Relaxed structures: VTaC2

One point defect at a time was put into VTaC2: V vacancy; Ta-on-V antisite. The perfect cell has 32 atoms. Its lattice was held, and the atoms relaxed.

A neutral V vacancy in VTaC2 (I41/amd), 32-atom cell, relaxed in PBEsol (VASP):
{"group": "I-42m", "cell": {"a": 6.104, "c": 17.162}, "sites": [["C", "4e", 0, 0, 0.1256], ["C", "4e", 0, 0, 0.3792], ["C", "8h", 0, 0.5, 0.1274], ["C", "8i", 0.2447, 0.2447, 0.4975], ["C", "8i", 0.2497, 0.2497, 0.7521], ["Ta", "4c", 0, 0.5, 0], ["Ta", "4e", 0, 0, 0.2546], ["Ta", "8i", 0.2475, 0.2475, 0.1224], ["V", "2b", 0, 0, 0.5], ["V", "4d", 0, 0.5, 0.25], ["V", "8i", 0.2397, 0.2397, 0.8777]]}

A neutral Ta-on-V antisite in VTaC2 (I41/amd), 32-atom cell, relaxed in PBEsol (VASP):
{"group": "I-42m", "cell": {"a": 6.104, "c": 17.162}, "sites": [["C", "4e", 0, 0, 0.1255], ["C", "4e", 0, 0, 0.3775], ["C", "8h", 0, 0.5, 0.1274], ["C", "8i", 0.2459, 0.2459, 0.4981], ["C", "8i", 0.2498, 0.2498, 0.2527], ["Ta", "2a", 0, 0, 0], ["Ta", "4c", 0, 0.5, 0], ["Ta", "4e", 0, 0, 0.2496], ["Ta", "8i", 0.2484, 0.2484, 0.6266], ["V", "2b", 0, 0, 0.5], ["V", "4d", 0, 0.5, 0.25], ["V", "8i", 0.24, 0.24, 0.3734]]}
